Relaxed structures: FeCoNi

In FeCoNi, one Ni atom in 9 was replaced by Al or Pt. All runs used one cell of 27 atoms, in which the atoms and the lattice relaxed.

Al substituting for Ni in FeCoNi (Imm2), 1 in 9, spin-polarized, relaxed in PBEsol:
{"group": "Imm2", "cell": {"a": 7.344, "b": 10.598, "c": 7.451}, "sites": [["Al", "2a", 0, 0, 0.3296], ["Co", "2a", 0, 0, 0.6658], ["Co", "4c", 0.1688, 0.5, 0.1666], ["Co", "4d", 0, 0.3354, 0.6704], ["Co", "8e", 0.1692, 0.1687, 0.1655], ["Fe", "2a", 0, 0, 0.9913], ["Fe", "4c", 0.168, 0.5, 0.5021], ["Fe", "4d", 0, 0.334, 0.0011], ["Fe", "8e", 0.1686, 0.1714, 0.5028], ["Ni", "4c", 0.1634, 0.5, 0.8342], ["Ni", "4d", 0, 0.3344, 0.3319], ["Ni", "8e", 0.1655, 0.1671, 0.8319]]}

Pt substituting for Ni in FeCoNi (Imm2), 1 in 9, spin-polarized, relaxed in PBEsol:
{"group": "Imm2", "cell": {"a": 7.386, "b": 10.608, "c": 7.513}, "sites": [["Co", "2a", 0, 0, 0.672], ["Co", "4c", 0.1662, 0.5, 0.1685], ["Co", "4d", 0, 0.3338, 0.668], ["Co", "8e", 0.1711, 0.1694, 0.1637], ["Fe", "2a", 0, 0, 0.9943], ["Fe", "4c", 0.1664, 0.5, 0.4997], ["Fe", "4d", 0, 0.3337, 0.0007], ["Fe", "8e", 0.1691, 0.1694, 0.5035], ["Ni", "4c", 0.1613, 0.5, 0.8328], ["Ni", "4d", 0, 0.3331, 0.332], ["Ni", "8e", 0.1665, 0.1671, 0.8323], ["Pt", "2a", 0, 0, 0.3318]]}
